Relaxed structures: Hg2STe

A uniaxial stress strained Hg2STe along [0001]. Positive strain is tensile. The atoms and the rest of the lattice relaxed, so that the only stress is the imposed one.

Hg2STe (P3m1), -2% uniaxial strain along [0001], relaxed in PBEsol (GPAW):
{"group": "P3m1", "cell": {"a": 4.41, "c": 7.06}, "sites": [["Hg", "1b", "1/3", "2/3", 0.0224], ["Hg", "1c", "2/3", "1/3", 0.4748], ["S", "1b", "1/3", "2/3", 0.3813], ["Te", "1c", "2/3", "1/3", 0.8715]]}

Hg2STe (P3m1), -1% uniaxial strain along [0001], relaxed in PBEsol (GPAW):
{"group": "P3m1", "cell": {"a": 4.395, "c": 7.132}, "sites": [["Hg", "1b", "1/3", "2/3", 0.0238], ["Hg", "1c", "2/3", "1/3", 0.4766], ["S", "1b", "1/3", "2/3", 0.3795], ["Te", "1c", "2/3", "1/3", 0.8701]]}

Hg2STe (P3m1), +1% uniaxial strain along [0001], relaxed in PBEsol (GPAW):
{"group": "P3m1", "cell": {"a": 4.366, "c": 7.276}, "sites": [["Hg", "1b", "1/3", "2/3", 0.0267], ["Hg", "1c", "2/3", "1/3", 0.4798], ["S", "1b", "1/3", "2/3", 0.376], ["Te", "1c", "2/3", "1/3", 0.8675]]}

Hg2STe (P3m1), +2% uniaxial strain along [0001], relaxed in PBEsol (GPAW):
{"group": "P3m1", "cell": {"a": 4.352, "c": 7.348}, "sites": [["Hg", "1b", "1/3", "2/3", 0.0281], ["Hg", "1c", "2/3", "1/3", 0.4812], ["S", "1b", "1/3", "2/3", 0.3745], ["Te", "1c", "2/3", "1/3", 0.8662]]}

Hg2STe (P3m1), +2% uniaxial strain along [0001], other dimensions held, relaxed in PBEsol (GPAW):
{"group": "P3m1", "cell": {"a": 4.381, "c": 7.348}, "sites": [["Hg", "1b", "1/3", "2/3", 0.027], ["Hg", "1c", "2/3", "1/3", 0.4808], ["S", "1b", "1/3", "2/3", 0.3749], ["Te", "1c", "2/3", "1/3", 0.8673]]}
